Relaxed structures: Ca3Pd4Bi2

Films of Ca3Pd4Bi2 were cut with (001) or (110) faces. Each has the bulk's composition, and bare surfaces. Indices refer to the conventional cell of the ordered crystal (C2/m). The in-plane lattice was held at the bulk's, and all atoms relaxed.

Ca3Pd4Bi2 (C2/m), relaxed in PBEsol:
{"group": "C2/m", "cell": {"a": 10.134, "b": 4.615, "c": 8.9, "beta": 95.47}, "sites": [["Bi", "4i", 0.1716, 0.5, 0.7785], ["Ca", "2a", 0, 0, 0], ["Ca", "4i", 0.1302, 0.5, 0.3906], ["Pd", "4i", 0.0802, 0, 0.6265], ["Pd", "4i", 0.2311, 0.5, 0.0886]]}

Ca3Pd4Bi2 (C2/m), relaxed in r2SCAN+SOC:
{"group": "C2/m", "cell": {"a": 10.211, "b": 4.637, "c": 9.011, "beta": 94.8}, "sites": [["Bi", "4i", 0.1683, 0.5, 0.7793], ["Ca", "2a", 0, 0, 0], ["Ca", "4i", 0.131, 0.5, 0.3896], ["Pd", "4i", 0.0795, 0, 0.6248], ["Pd", "4i", 0.2345, 0.5, 0.0883]]}

The (001) surface of Ca3Pd4Bi2 (C2/m), 8.9 Å film, relaxed in r2SCAN:
9
Lattice="4.6365 0 0 -2.3182 5.1201 0 0 0 19.9204" pbc="T T F"
Ca 2.318 1.608 6.623
Pd 2.318 5.08 7.211
Bi 0 3.55 7.693
Pd 2.318 3.133 9.305
Ca 0 0.858 9.96
Pd 0 3.704 10.615
Bi 2.318 3.286 12.228
Pd 0 1.756 12.71
Ca 2.318 0.108 13.297

The (001) surface of Ca3Pd4Bi2 (C2/m), 8.9 Å film, relaxed in PBEsol:
9
Lattice="4.6151 0 0 -2.3075 5.0667 0 0 0 19.9204" pbc="T T F"
Ca 2.308 1.596 6.645
Pd 2.308 5.036 7.234
Bi 0 3.513 7.726
Pd 2.308 3.089 9.308
Ca 0 0.849 9.96
Pd 0 3.676 10.612
Bi 2.308 3.252 12.194
Pd 0 1.729 12.687
Ca 2.308 0.102 13.276

The (001) surface of Ca3Pd4Bi2 (C2/m), 8.9 Å film, relaxed in r2SCAN+SOC:
9
Lattice="4.6364 0 0 -2.3182 5.1055 0 0 0 19.9204" pbc="T T F"
Ca 2.318 1.586 6.625
Pd 2.318 5.057 7.214
Bi 0 3.517 7.677
Pd 2.318 3.118 9.309
Ca 0 0.856 9.96
Pd 0 3.699 10.612
Bi 2.318 3.3 12.244
Pd 0 1.76 12.707
Ca 2.318 0.125 13.295

The (110) surface of Ca3Pd4Bi2 (C2/m), 8.4 Å film, relaxed in r2SCAN:
18
Lattice="9.0037 0.0304 0 -0.4702 5.6008 0 0 0 20.3007" pbc="T T F"
Bi 1.562 4.842 6.606
Ca 5.031 5.576 6.725
Pd 7.8 4.488 7.011
Pd 5.495 2.772 7.858
Ca 0.049 1.975 8.047
Pd 3.322 1.144 8.201
Pd 0.523 5.036 9.156
Bi 6.792 4.553 9.514
Ca 3.314 4.13 9.569
Ca 5.709 1.718 10.731
Bi 2.232 1.295 10.787
Pd 8.501 0.811 11.145
Pd 5.701 4.703 12.1
Ca -0.03 3.842 12.253
Pd 3.528 3.075 12.442
Pd 1.224 1.359 13.29
Ca 3.993 0.272 13.576
Bi 7.461 1.005 13.695

The (110) surface of Ca3Pd4Bi2 (C2/m), 8.4 Å film, relaxed in PBEsol:
18
Lattice="8.9001 0.0002 0 -0.4834 5.5464 0 0 0 20.3007" pbc="T T F"
Bi 1.529 4.729 6.642
Ca 4.962 5.508 6.732
Pd 7.689 4.386 7.028
Pd 5.43 2.721 7.867
Ca -0.023 1.923 8.098
Pd 3.261 1.117 8.2
Pd 0.505 4.949 9.172
Bi 6.688 4.507 9.521
Ca 3.284 4.066 9.565
Ca 5.617 1.694 10.735
Bi 2.212 1.253 10.779
Pd 8.395 0.811 11.128
Pd 5.64 4.642 12.101
Ca 0.023 3.837 12.202
Pd 3.471 3.038 12.434
Pd 1.212 1.373 13.273
Ca 3.939 0.251 13.568
Bi 7.371 1.03 13.659

The (110) surface of Ca3Pd4Bi2 (C2/m), 8.4 Å film, relaxed in r2SCAN+SOC:
18
Lattice="9.0105 0.0507 0 -0.4579 5.5885 0 0 0 20.3007" pbc="T T F"
Bi 1.589 4.853 6.593
Ca 5.069 5.564 6.714
Pd 7.833 4.501 7.012
Pd 5.538 2.763 7.849
Ca 0.018 1.97 8.065
Pd 3.359 1.151 8.205
Pd 0.546 5.033 9.154
Bi 6.816 4.54 9.519
Ca 3.342 4.135 9.571
Ca 5.702 1.721 10.729
Bi 2.228 1.316 10.782
Pd 8.497 0.823 11.147
Pd 5.684 4.705 12.095
Ca 0.014 3.836 12.236
Pd 3.506 3.093 12.452
Pd 1.211 1.355 13.288
Ca 3.974 0.292 13.587
Bi 7.454 1.003 13.707
